Relaxed structures: CsHF

Hydrostatic pressure was applied to CsHF. The atoms and the lattice relaxed at each pressure.

CsHF (C2/m), relaxed in PBEsol (Quantum ESPRESSO) (doubtful: two programs disagree under PBEsol):
{"group": "C2/m", "cell": {"a": 5.823, "b": 5.823, "c": 8.462, "beta": 108.87}, "sites": [["Cs", "4i", 0.1591, 0, 0.3069], ["F", "4i", 0.1736, 0.5, 0.3375], ["H", "4i", 0.0259, 0.5, 0.0489]]}

CsHF (C2/m), relaxed in SOGGA (VASP):
{"group": "C2/m", "cell": {"a": 5.827, "b": 5.826, "c": 8.382, "beta": 108.54}, "sites": [["Cs", "4i", 0.1603, 0, 0.3047], ["F", "4i", 0.1752, 0.5, 0.337], ["H", "4i", 0.0263, 0.5, 0.0487]]}

CsHF (C2/m), at 1.5 GPa, relaxed in r2SCAN (our DFT code) (doubtful: two programs disagree under PBEsol):
{"group": "C2/m", "cell": {"a": 5.749, "b": 5.749, "c": 8.007, "beta": 110.34}, "sites": [["Cs", "4i", 0.1461, 0, 0.2856], ["F", "4i", 0.172, 0.5, 0.3387], ["H", "4i", 0.0262, 0.5, 0.0504]]}

CsHF (C2/m), at 1.5 GPa, relaxed in PBEsol (Quantum ESPRESSO) (doubtful: two programs disagree under PBEsol):
{"group": "C2/m", "cell": {"a": 5.685, "b": 5.683, "c": 7.84, "beta": 109.57}, "sites": [["Cs", "4i", 0.15, 0, 0.2847], ["F", "4i", 0.1754, 0.5, 0.3385], ["H", "4i", 0.0289, 0.5, 0.0533]]}

CsHF (C2/m), at 1.5 GPa, relaxed in SOGGA (VASP):
{"group": "C2/m", "cell": {"a": 5.687, "b": 5.686, "c": 7.845, "beta": 110.08}, "sites": [["Cs", "4i", 0.1469, 0, 0.2835], ["F", "4i", 0.1734, 0.5, 0.3386], ["H", "4i", 0.028, 0.5, 0.053]]}

CsHF (C2/m), at 3 GPa, relaxed in r2SCAN (our DFT code) (doubtful: two programs disagree under PBEsol):
{"group": "C2/m", "cell": {"a": 5.644, "b": 5.644, "c": 7.757, "beta": 110.77}, "sites": [["Cs", "4i", 0.1404, 0, 0.2752], ["F", "4i", 0.173, 0.5, 0.3417], ["H", "4i", 0.0271, 0.5, 0.0522]]}

CsHF (C2/m), at 3 GPa, relaxed in PBEsol (Quantum ESPRESSO) (doubtful: two programs disagree under PBEsol):
{"group": "C2/m", "cell": {"a": 5.577, "b": 5.575, "c": 7.614, "beta": 110.36}, "sites": [["Cs", "4i", 0.1424, 0, 0.2739], ["F", "4i", 0.1751, 0.5, 0.3421], ["H", "4i", 0.0294, 0.5, 0.0553]]}

CsHF (C2/m), at 3 GPa, relaxed in SOGGA (VASP):
{"group": "C2/m", "cell": {"a": 5.577, "b": 5.577, "c": 7.634, "beta": 110.99}, "sites": [["Cs", "4i", 0.1384, 0, 0.2728], ["F", "4i", 0.1725, 0.5, 0.3423], ["H", "4i", 0.0281, 0.5, 0.0549]]}

CsHF (C2/m), at 4.5 GPa, relaxed in r2SCAN (our DFT code) (doubtful: two programs disagree under PBEsol):
{"group": "C2/m", "cell": {"a": 5.559, "b": 5.559, "c": 7.612, "beta": 110.96}, "sites": [["Cs", "4i", 0.1369, 0, 0.2691], ["F", "4i", 0.1739, 0.5, 0.3444], ["H", "4i", 0.0275, 0.5, 0.0532]]}

CsHF (C2/m), at 4.5 GPa, relaxed in PBEsol (Quantum ESPRESSO) (doubtful: two programs disagree under PBEsol):
{"group": "C2/m", "cell": {"a": 5.488, "b": 5.488, "c": 7.49, "beta": 110.86}, "sites": [["Cs", "4i", 0.137, 0, 0.2675], ["F", "4i", 0.1749, 0.5, 0.3452], ["H", "4i", 0.0293, 0.5, 0.0564]]}

CsHF (C2/m), at 4.5 GPa, relaxed in SOGGA (VASP):
{"group": "C2/m", "cell": {"a": 5.488, "b": 5.488, "c": 7.506, "beta": 111.33}, "sites": [["Cs", "4i", 0.1339, 0, 0.2664], ["F", "4i", 0.1732, 0.5, 0.3454], ["H", "4i", 0.0282, 0.5, 0.056]]}
